Relaxed structures: NbMoS4

In NbMoS4, one S atom in 24 (site 3 of 4) was replaced by P or Te. All runs used one cell of 36 atoms, in which the atoms and the lattice relaxed.

P substituting for S (site 3 of 4) in NbMoS4 (Cm), 1 in 24, relaxed in r2SCAN+D3(BJ):
36
Lattice="5.2597 -4.8964 5.5274 -5.2597 -4.8964 -5.5274 6.8291 4.8964 -5.6963" pbc="T T T"
Mo 1.57 0 -11.192
S 2.866 0 -9.157
Nb 1.186 -1.616 -8.431
S 5.445 -3.279 -6.821
P 5.474 0 -6.785
S 5.445 3.279 -6.821
S -0.59 -1.632 -6.729
S 2.439 -1.62 -6.312
Mo 6.811 -1.64 -5.675
Mo 6.811 1.64 -5.675
Mo 0.799 -3.256 -5.596
Mo 0.79 0 -5.605
S 5.029 -4.896 -4.063
S -1.012 -3.259 -4.003
S 5.031 -1.64 -4.043
S 5.031 1.64 -4.043
S 8.114 -1.634 -3.625
S 8.114 1.634 -3.625
S 2.077 -6.535 -3.549
S 2.077 -3.258 -3.549
S 2.06 0 -3.549
Nb 0.393 -4.896 -2.864
Nb 6.445 -3.28 -2.903
Nb 6.455 0 -2.912
Nb 0.394 -1.639 -2.832
S 4.67 -3.265 -1.202
S 4.679 0 -1.201
S 7.698 -3.277 -0.785
S 7.687 0 -0.773
S 1.632 -8.17 -0.705
S 1.617 -4.896 -0.701
S 1.632 -1.623 -0.705
Mo 6.059 -1.64 -0.069
S 4.25 -4.896 1.537
S 4.248 -1.638 1.524
Nb 5.654 -3.257 2.695

P substituting for S (site 3 of 4) in NbMoS4 (Cm), 1 in 24, relaxed in rVV10:
36
Lattice="5.3054 -4.9625 5.5993 -5.3054 -4.9625 -5.5993 6.8895 4.9625 -5.7715" pbc="T T T"
Mo 1.588 0 -11.345
S 2.896 0 -9.277
Nb 1.196 -1.643 -8.539
S 5.481 -3.323 -6.911
P 5.507 0 -6.876
S 5.481 3.323 -6.911
S -0.606 -1.653 -6.819
S 2.471 -1.64 -6.397
Mo 6.872 -1.662 -5.755
Mo 6.872 1.662 -5.755
Mo 0.807 -3.301 -5.673
Mo 0.797 0 -5.678
S 5.069 -4.963 -4.116
S -1.026 -3.303 -4.052
S 5.067 -1.661 -4.096
S 5.067 1.661 -4.096
S 8.192 -1.654 -3.674
S 8.192 1.654 -3.674
S 2.103 -6.624 -3.595
S 2.103 -3.301 -3.595
S 2.087 0 -3.594
Nb 0.4 -4.963 -2.897
Nb 6.501 -3.32 -2.94
Nb 0.398 -1.659 -2.862
Nb 6.509 0 -2.944
S 4.699 -3.31 -1.219
S 4.706 0 -1.219
S 7.776 -3.323 -0.797
S 7.766 0 -0.787
S 1.661 -8.279 -0.715
S 1.643 -4.963 -0.711
S 1.661 -1.646 -0.715
Mo 6.113 -1.662 -0.074
S 4.279 -1.66 1.548
S 4.278 -4.963 1.561
Nb 5.704 -3.304 2.737

Te substituting for S (site 3 of 4) in NbMoS4 (Cm), 1 in 24, relaxed in r2SCAN+D3(BJ):
36
Lattice="5.3545 -4.9139 5.5354 -5.3545 -4.9139 -5.5354 6.9575 4.9139 -5.7089" pbc="T T T"
S 2.883 0 -9.177
Nb 1.219 -1.633 -8.446
Te 5.243 0 -6.874
S 5.6 -3.298 -6.83
S 5.6 3.298 -6.83
S -0.573 -1.633 -6.745
S 2.434 -1.644 -6.309
Mo 6.973 -1.695 -5.654
Mo 6.973 1.695 -5.654
Mo 0.807 -3.277 -5.611
Mo 0.808 0 -5.603
Mo -5.333 -4.914 -5.521
S 5.171 -4.914 -4.077
S -0.982 -3.265 -4.007
S 5.168 -1.65 -4.05
S 5.168 1.65 -4.05
S 2.099 -6.567 -3.566
S 2.099 -3.261 -3.566
S 8.256 -1.644 -3.618
S 2.097 0 -3.56
S 8.256 1.644 -3.618
Nb 0.447 -4.914 -2.898
Nb 6.574 -3.281 -2.911
Nb 6.585 0 -2.914
Nb 0.429 -1.625 -2.836
S 4.782 -3.281 -1.21
S 4.79 0 -1.216
S 7.789 -3.27 -0.773
S 7.804 0 -0.779
S 1.665 -8.197 -0.701
S 1.565 -4.914 -0.704
S 1.665 -1.631 -0.701
Mo 6.162 -1.637 -0.075
S 4.363 -4.914 1.543
S 4.372 -1.649 1.528
Nb 5.784 -3.289 2.7

Te substituting for S (site 3 of 4) in NbMoS4 (Cm), 1 in 24, relaxed in rVV10:
36
Lattice="5.393 -4.9796 5.6053 -5.393 -4.9796 -5.6053 7.0152 4.9796 -5.7884" pbc="T T T"
S 2.916 0 -9.297
Nb 1.229 -1.654 -8.556
Te 5.271 0 -6.972
S 5.637 -3.343 -6.927
S 5.637 3.343 -6.927
S -0.59 -1.656 -6.836
S 2.464 -1.666 -6.394
Mo 0.815 -3.322 -5.687
Mo 7.037 -1.718 -5.738
Mo 0.813 0 -5.681
Mo 7.037 1.718 -5.738
Mo -5.37 -4.98 -5.592
S 5.201 -4.98 -4.135
S -0.996 -3.311 -4.057
S 5.204 -1.671 -4.108
S 5.204 1.671 -4.108
S 8.332 -1.667 -3.668
S 8.332 1.667 -3.668
S 2.131 -6.654 -3.614
S 2.131 -3.305 -3.614
S 2.122 0 -3.607
Nb 6.622 -3.326 -2.95
Nb 6.638 0 -2.953
Nb 0.459 -4.98 -2.93
Nb 0.435 -1.651 -2.869
S 4.803 -3.323 -1.231
S 4.814 0 -1.24
S 7.857 -3.313 -0.788
S 7.878 0 -0.795
S 1.695 -8.309 -0.712
S 1.596 -4.98 -0.712
S 1.695 -1.65 -0.712
Mo 6.208 -1.658 -0.082
S 4.397 -1.669 1.548
S 4.386 -4.98 1.565
Nb 5.828 -3.328 2.736
